Relaxed structures: TaAl

In TaAl, every Al atom was replaced by Cu or Ga. Each began in the structure of TaAl, and the atoms and the lattice relaxed within its symmetry.

TaAl (Cmmm), relaxed in OFR2 (VASP):
{"group": "Cmmm", "cell": {"a": 3.753, "b": 4.163, "c": 4.189}, "sites": [["Al", "2c", 0, 0.5, 0.5], ["Ta", "2a", 0, 0, 0]]}

TaAl (Cmmm), relaxed in r2SCAN+rVV10 (VASP):
{"group": "Cmmm", "cell": {"a": 3.788, "b": 4.16, "c": 4.183}, "sites": [["Al", "2c", 0, 0.5, 0.5], ["Ta", "2a", 0, 0, 0]]}

TaAl (Cmmm), relaxed in HSE06 (our DFT code):
{"group": "Cmmm", "cell": {"a": 3.728, "b": 4.204, "c": 4.228}, "sites": [["Al", "2c", 0, 0.5, 0.5], ["Ta", "2a", 0, 0, 0]]}

TaCu (P4/mmm), relaxed in LDA (Quantum ESPRESSO):
{"group": "P4/mmm", "cell": {"a": 2.728, "c": 3.794}, "sites": [["Cu", "1d", 0.5, 0.5, 0.5], ["Ta", "1a", 0, 0, 0]]}

TaCu (started in P4/mmm), relaxed in OFR2 (VASP):
{"group": "Cmmm", "cell": {"a": 3.903, "b": 3.904, "c": 3.833}, "sites": [["Cu", "2c", 0, 0.5, 0.5], ["Ta", "2a", 0, 0, 0]]}

TaCu (started in P4/mmm), relaxed in r2SCAN+rVV10 (VASP):
{"group": "Cmmm", "cell": {"a": 3.915, "b": 3.916, "c": 3.837}, "sites": [["Cu", "2c", 0, 0.5, 0.5], ["Ta", "2a", 0, 0, 0]]}

TaCu (started in P4/mmm), relaxed in HSE06 (our DFT code):
{"group": "Cmmm", "cell": {"a": 3.968, "b": 3.972, "c": 3.803}, "sites": [["Cu", "2c", 0, 0.5, 0.5], ["Ta", "2a", 0, 0, 0]]}

TaGa (Cmmm), relaxed in r2SCAN (our DFT code):
{"group": "Cmmm", "cell": {"a": 3.633, "b": 4.32, "c": 4.158}, "sites": [["Ga", "2c", 0, 0.5, 0.5], ["Ta", "2a", 0, 0, 0]]}

TaGa (Cmmm), relaxed in PBEsol (our DFT code):
{"group": "Cmmm", "cell": {"a": 3.566, "b": 4.34, "c": 4.163}, "sites": [["Ga", "2c", 0, 0.5, 0.5], ["Ta", "2a", 0, 0, 0]]}

TaGa (Cmmm), relaxed in LDA (Quantum ESPRESSO):
{"group": "Cmmm", "cell": {"a": 3.535, "b": 4.307, "c": 4.122}, "sites": [["Ga", "2c", 0, 0.5, 0.5], ["Ta", "2a", 0, 0, 0]]}

TaGa (Cmmm), relaxed in OFR2 (VASP):
{"group": "Cmmm", "cell": {"a": 3.601, "b": 4.318, "c": 4.14}, "sites": [["Ga", "2c", 0, 0.5, 0.5], ["Ta", "2a", 0, 0, 0]]}

TaGa (Cmmm), relaxed in r2SCAN+rVV10 (VASP):
{"group": "Cmmm", "cell": {"a": 3.63, "b": 4.312, "c": 4.148}, "sites": [["Ga", "2c", 0, 0.5, 0.5], ["Ta", "2a", 0, 0, 0]]}

TaGa (Cmmm), relaxed in HSE06 (our DFT code):
{"group": "Cmmm", "cell": {"a": 3.603, "b": 4.33, "c": 4.212}, "sites": [["Ga", "2c", 0, 0.5, 0.5], ["Ta", "2a", 0, 0, 0]]}

TaCu (Cmmm), held on the lattice of TaAl, relaxed in r2SCAN (our DFT code):
{"group": "Cmmm", "cell": {"a": 3.784, "b": 4.168, "c": 4.195}, "sites": [["Cu", "2c", 0, 0.5, 0.5], ["Ta", "2a", 0, 0, 0]]}

TaCu (Cmmm), held on the lattice of TaAl, relaxed in PBEsol (our DFT code):
{"group": "Cmmm", "cell": {"a": 3.714, "b": 4.191, "c": 4.202}, "sites": [["Cu", "2c", 0, 0.5, 0.5], ["Ta", "2a", 0, 0, 0]]}

TaCu (Cmmm), held on the lattice of TaAl, relaxed in LDA (Quantum ESPRESSO):
{"group": "Cmmm", "cell": {"a": 3.675, "b": 4.162, "c": 4.172}, "sites": [["Cu", "2c", 0, 0.5, 0.5], ["Ta", "2a", 0, 0, 0]]}

TaCu (Cmmm), held on the lattice of TaAl, relaxed in OFR2 (VASP):
{"group": "Cmmm", "cell": {"a": 3.753, "b": 4.163, "c": 4.189}, "sites": [["Cu", "2c", 0, 0.5, 0.5], ["Ta", "2a", 0, 0, 0]]}

TaCu (Cmmm), held on the lattice of TaAl, relaxed in r2SCAN+rVV10 (VASP):
{"group": "Cmmm", "cell": {"a": 3.788, "b": 4.16, "c": 4.184}, "sites": [["Cu", "2c", 0, 0.5, 0.5], ["Ta", "2a", 0, 0, 0]]}

TaCu (Cmmm), held on the lattice of TaAl, relaxed in HSE06 (our DFT code):
{"group": "Cmmm", "cell": {"a": 3.779, "b": 4.169, "c": 4.208}, "sites": [["Cu", "2c", 0, 0.5, 0.5], ["Ta", "2a", 0, 0, 0]]}
